Relaxed structures: HgZnGa4S8

One point defect at a time was put into HgZnGa4S8: S vacancy (site 1 of 4); S vacancy (site 2 of 4). The perfect cell has 28 atoms. Its lattice was held, and the atoms relaxed.

HgZnGa4S8 (P1), relaxed in PBE (VASP):
28
Lattice="-6.2167 2.6318 -0.0835 6.2167 7.8953 0.0835 -1.6551 -2.6318 -9.5657" pbc="T T T"
S -3.62 1.507 -8.91
S 2.597 4.139 -8.827
Ga -5.307 0.013 -8.376
Ga 0.91 2.645 -8.292
S -0.958 -1.457 -7.576
S -0.958 3.807 -7.576
S -4.599 3.885 -6.645
S 1.618 6.517 -6.561
Ga -0.232 -0.012 -5.921
Ga -0.232 5.252 -5.921
S -2.081 1.332 -5.465
S -2.081 6.596 -5.465
Zn -3.937 5.252 -4.825
Zn 2.28 7.884 -4.742
S -5.792 1.332 -4.184
S 0.425 3.964 -4.1
Ga -1.423 2.621 -3.645
Ga -1.423 7.884 -3.645
S -3.273 3.886 -3.004
S 2.944 6.518 -2.921
S -0.697 1.176 -1.99
S -0.697 6.439 -1.99
Ga -2.564 5.277 -1.274
Ga 3.653 7.909 -1.19
S 1.965 4.139 -0.655
S 1.965 9.402 -0.655
Hg 0 2.63 0
Hg 0 7.894 0

A neutral S vacancy (site 1 of 4) in HgZnGa4S8 (P1), 28-atom cell, relaxed in PBE (VASP):
27
Lattice="-6.2167 2.6318 -0.0835 6.2167 7.8953 0.0835 -1.6551 -2.6318 -9.5657" pbc="T T T"
Hg -1.595 5.191 -9.489
S -3.636 1.446 -8.927
S 2.674 4.117 -8.818
Ga -5.302 -0.121 -8.569
Ga 0.953 2.69 -8.238
S -0.91 -1.502 -7.676
S -0.945 3.814 -7.461
S -4.605 3.903 -6.603
S 1.561 6.457 -6.621
Ga -0.233 -0.057 -5.974
Ga -0.351 5.351 -5.802
S -2.092 1.254 -5.404
Zn -4.156 0.249 -5.26
S -2.138 6.766 -5.246
Zn 2.265 2.677 -4.692
S -5.789 1.4 -4.179
S 0.377 3.988 -4.055
Ga -1.451 2.623 -3.585
Ga -1.59 8.166 -3.276
S -3.296 3.898 -2.964
S -0.639 1.166 -2.017
S -0.664 6.45 -1.957
Ga 3.834 7.53 -1.417
Ga -2.531 5.301 -1.259
S 2.088 9.131 -0.805
S 2.017 4.212 -0.646
Hg 0.038 2.656 -0.059

A neutral S vacancy (site 2 of 4) in HgZnGa4S8 (P1), 28-atom cell, relaxed in PBE (VASP):
27
Lattice="-6.2167 2.6318 -0.0835 6.2167 7.8953 0.0835 -1.6551 -2.6318 -9.5657" pbc="T T T"
S -3.558 1.569 -8.994
S 2.565 4.08 -8.758
Ga -5.292 0.118 -8.424
Ga 0.886 2.538 -8.181
S -0.984 -1.476 -7.629
S -0.96 3.809 -7.563
S -4.738 3.722 -6.494
S 1.526 6.631 -6.516
Ga -0.299 5.262 -5.891
Ga -0.388 -0.317 -5.64
S -2.103 1.36 -5.487
S -2.132 6.594 -5.489
Zn -3.962 5.213 -4.831
Zn 2.558 7.717 -4.782
S 0.408 3.959 -4.091
Ga -1.307 8.203 -3.902
Ga -1.43 2.605 -3.627
S -3.244 3.912 -2.98
S 2.896 6.503 -2.888
S -0.664 6.664 -2.154
S -0.689 1.092 -2.023
Ga -2.476 5.402 -1.365
Ga 3.649 7.871 -1.133
S 1.993 4.159 -0.633
S 1.995 9.399 -0.639
Hg 0.028 2.625 -0.05
Hg 0 7.887 -0.005
